Relaxed structures: BaSrSi

One point defect at a time was put into BaSrSi: Si vacancy; Sr vacancy; Ba vacancy. The perfect cell has 24 atoms. Its lattice was held, and the atoms relaxed.

BaSrSi (F-43m), relaxed in PBEsol (our DFT code):
{"group": "F-43m", "cell": {"a": 7.717}, "sites": [["Ba", "4a", 0, 0, 0], ["Si", "4d", 0.25, 0.25, 0.75], ["Sr", "4b", 0, 0, 0.5]]}

BaSrSi (F-43m), relaxed in r2SCAN+D4 (our DFT code):
{"group": "F-43m", "cell": {"a": 7.814}, "sites": [["Ba", "4a", 0, 0, 0], ["Si", "4d", 0.25, 0.25, 0.75], ["Sr", "4b", 0, 0, 0.5]]}

A neutral Si vacancy in BaSrSi (F-43m), 24-atom cell, spin-polarized, relaxed in r2SCAN (our DFT code):
{"group": "F-43m", "cell": {"a": 15.678}, "sites": [["Ba", "16e", 0.1276, 0.1276, 0.6276], ["Ba", "16e", 0.1304, 0.1304, 0.1304], ["Si", "4c", 0.25, 0.25, 0.25], ["Si", "24f", 0, 0, 0.2527], ["Sr", "16e", 0.108, 0.108, 0.892], ["Sr", "16e", 0.1222, 0.1222, 0.3778]]}

A neutral Si vacancy in BaSrSi (F-43m), 24-atom cell, spin-polarized, relaxed in PBEsol (our DFT code):
{"group": "F-43m", "cell": {"a": 15.433}, "sites": [["Ba", "16e", 0.1284, 0.1284, 0.6284], ["Ba", "16e", 0.131, 0.131, 0.131], ["Si", "4c", 0.25, 0.25, 0.25], ["Si", "24f", 0, 0, 0.2525], ["Sr", "16e", 0.107, 0.107, 0.893], ["Sr", "16e", 0.1209, 0.1209, 0.3791]]}

A neutral Si vacancy in BaSrSi (F-43m), 24-atom cell, spin-polarized, relaxed in r2SCAN+D4 (our DFT code):
{"group": "F-43m", "cell": {"a": 15.629}, "sites": [["Ba", "16e", 0.1278, 0.1278, 0.6278], ["Ba", "16e", 0.1303, 0.1303, 0.1303], ["Si", "4c", 0.25, 0.25, 0.25], ["Si", "24f", 0, 0, 0.2528], ["Sr", "16e", 0.1083, 0.1083, 0.8917], ["Sr", "16e", 0.1223, 0.1223, 0.3777]]}

A neutral Si vacancy in BaSrSi (F-43m), 24-atom cell, spin-polarized, relaxed in LDA (SIESTA) (doubtful):
{"group": "F-43m", "cell": {"a": 15.243}, "sites": [["Ba", "16e", 0.1339, 0.1339, 0.1339], ["Ba", "16e", 0.1389, 0.1389, 0.6389], ["Si", "4c", 0.25, 0.25, 0.25], ["Si", "24f", 0, 0, 0.2548], ["Sr", "16e", 0.0968, 0.0968, 0.9032], ["Sr", "16e", 0.1118, 0.1118, 0.3882]]}

A neutral Sr vacancy in BaSrSi (F-43m), 24-atom cell, spin-polarized, relaxed in r2SCAN (our DFT code):
{"group": "F-43m", "cell": {"a": 15.678}, "sites": [["Ba", "4a", 0, 0, 0], ["Ba", "4b", 0, 0, 0.5], ["Ba", "24g", 0.0131, 0.25, 0.75], ["Si", "16e", 0.1187, 0.1187, 0.6187], ["Si", "16e", 0.1248, 0.1248, 0.1248], ["Sr", "4c", 0.25, 0.25, 0.25], ["Sr", "24f", 0, 0, 0.2496]]}

A neutral Sr vacancy in BaSrSi (F-43m), 24-atom cell, spin-polarized, relaxed in PBEsol (our DFT code) (doubtful):
{"group": "F-43m", "cell": {"a": 15.433}, "sites": [["Ba", "4a", 0, 0, 0], ["Ba", "4b", 0, 0, 0.5], ["Ba", "24g", 0.016, 0.25, 0.75], ["Si", "16e", 0.1197, 0.1197, 0.6197], ["Si", "16e", 0.1246, 0.1246, 0.1246], ["Sr", "4c", 0.25, 0.25, 0.25], ["Sr", "24f", 0, 0, 0.2514]]}

A neutral Sr vacancy in BaSrSi (F-43m), 24-atom cell, spin-polarized, relaxed in r2SCAN+D4 (our DFT code):
{"group": "F-43m", "cell": {"a": 15.629}, "sites": [["Ba", "4a", 0, 0, 0], ["Ba", "4b", 0, 0, 0.5], ["Ba", "24g", 0.0131, 0.25, 0.75], ["Si", "16e", 0.1188, 0.1188, 0.6188], ["Si", "16e", 0.1248, 0.1248, 0.1248], ["Sr", "4c", 0.25, 0.25, 0.25], ["Sr", "24f", 0, 0, 0.2496]]}

A neutral Sr vacancy in BaSrSi (F-43m), 24-atom cell, spin-polarized, relaxed in LDA (SIESTA) (doubtful):
{"group": "F-43m", "cell": {"a": 15.243}, "sites": [["Ba", "4a", 0, 0, 0], ["Ba", "4b", 0, 0, 0.5], ["Ba", "24g", 0.0158, 0.25, 0.75], ["Si", "16e", 0.1205, 0.1205, 0.6205], ["Si", "16e", 0.1248, 0.1248, 0.1248], ["Sr", "4c", 0.25, 0.25, 0.25], ["Sr", "24f", 0, 0, 0.2518]]}

A neutral Ba vacancy in BaSrSi (F-43m), 24-atom cell, spin-polarized, relaxed in r2SCAN (our DFT code):
{"group": "F-43m", "cell": {"a": 15.678}, "sites": [["Ba", "4b", 0, 0, 0.5], ["Ba", "24g", 0.0004, 0.25, 0.25], ["Si", "16e", 0.1267, 0.1267, 0.6267], ["Si", "16e", 0.1294, 0.1294, 0.1294], ["Sr", "4c", 0.25, 0.25, 0.25], ["Sr", "4d", 0.25, 0.25, 0.75], ["Sr", "24f", 0, 0, 0.2259]]}

A neutral Ba vacancy in BaSrSi (F-43m), 24-atom cell, spin-polarized, relaxed in PBEsol (our DFT code):
{"group": "F-43m", "cell": {"a": 15.433}, "sites": [["Ba", "4b", 0, 0, 0.5], ["Ba", "24g", 0.0003, 0.25, 0.25], ["Si", "16e", 0.1264, 0.1264, 0.6264], ["Si", "16e", 0.1295, 0.1295, 0.1295], ["Sr", "4c", 0.25, 0.25, 0.25], ["Sr", "4d", 0.25, 0.25, 0.75], ["Sr", "24f", 0, 0, 0.2263]]}

A neutral Ba vacancy in BaSrSi (F-43m), 24-atom cell, spin-polarized, relaxed in r2SCAN+D4 (our DFT code):
{"group": "F-43m", "cell": {"a": 15.629}, "sites": [["Ba", "4b", 0, 0, 0.5], ["Ba", "24g", 0.0004, 0.25, 0.25], ["Si", "16e", 0.1266, 0.1266, 0.6266], ["Si", "16e", 0.1293, 0.1293, 0.1293], ["Sr", "4c", 0.25, 0.25, 0.25], ["Sr", "4d", 0.25, 0.25, 0.75], ["Sr", "24f", 0, 0, 0.2262]]}

A neutral Ba vacancy in BaSrSi (F-43m), 24-atom cell, spin-polarized, relaxed in LDA (SIESTA):
{"group": "F-43m", "cell": {"a": 15.243}, "sites": [["Ba", "4b", 0, 0, 0.5], ["Ba", "24g", 0.0007, 0.25, 0.25], ["Si", "16e", 0.1261, 0.1261, 0.6261], ["Si", "16e", 0.1289, 0.1289, 0.1289], ["Sr", "4c", 0.25, 0.25, 0.25], ["Sr", "4d", 0.25, 0.25, 0.75], ["Sr", "24f", 0, 0, 0.2264]]}
